Crystal record: Ti5GaSb2 (I4/mcm)

The starting structure is a calculated one from the Materials Cloud three-dimensional crystals database, as copied in the data set Massive Atomic Diversity.

Method
r2SCAN: meta-GGA DFT (our DFT code), gave the structure
HSE06: hybrid DFT (our DFT code), at the r2SCAN geometry
PBEsol: plane-wave DFT (our DFT code), relaxed for itself

Computing times, on virtual CPUs of a shared AMD EPYC server
Method | k-points | One run
r2SCAN (our DFT code) | 7×7×7 | 1.7 min on 2 CPUs
r2SCAN (VASP) | 7×7×7 | not given
PBEsol (our DFT code) | 7×7×7 | 95 s on 1 CPU
r2SCAN-L (VASP) | 7×7×7 | not given
HSE06 (our DFT code) | 7×7×7 | 2.2 min on 16 CPUs
One run is the wall time to compute the 16-atom cell from scratch, at fixed geometry with those k-points, plus any analysis of its bands, orbitals and charges, which differs between methods.

HSE06 tends to make a metal's bands too wide and its moments too large, so a GGA is often nearer to measurement. The density of states is a broadened average over interpolated bands, and can be 20% or more from the value at the Fermi level itself.

Structure
The crystal is tetragonal (I4/mcm). Its primitive cell in POSCAR format:
Ti5GaSb2
1.0
-5.2139 5.2139 2.5913
5.2139 -5.2139 2.5913
5.2139 5.2139 -2.5913
Ti Ga Sb
10 2 4
Direct
0.25 0.75 0.5
0.75 0.25 0.5
0.7165 0.5747 0.2911
0.2835 0.4253 0.7089
0.5747 0.2835 0.8582
0.4253 0.7165 0.1418
0.7835 0.0747 0.8582
0.2165 0.9253 0.1418
0.9253 0.7835 0.7089
0.0747 0.2165 0.2911
0.75 0.75 0
0.25 0.25 0
0.1637 0.6637 0.8275
0.8363 0.3363 0.1725
0.6637 0.8363 0.5
0.3363 0.1637 0.5

Properties
Property | r2SCAN | HSE06 | PBEsol
Formation energy (eV/atom) | −0.627 | n/a | −0.617
Volume per atom (Å³) | 17.61 | n/a | 17.16
Bulk modulus (GPa) | n/a | n/a | 131
Density of states within 0.4 eV of E_F (states/eV per atom) | 0.81 | 0.54 | 0.90
Shear modulus (GPa) | n/a | n/a | 72

It has no band gap in r2SCAN, and the states at the Fermi level are mainly Ti d. It has none in HSE06 either.

Stability
At 0 K, PBEsol finds no imaginary vibration at the zone centre.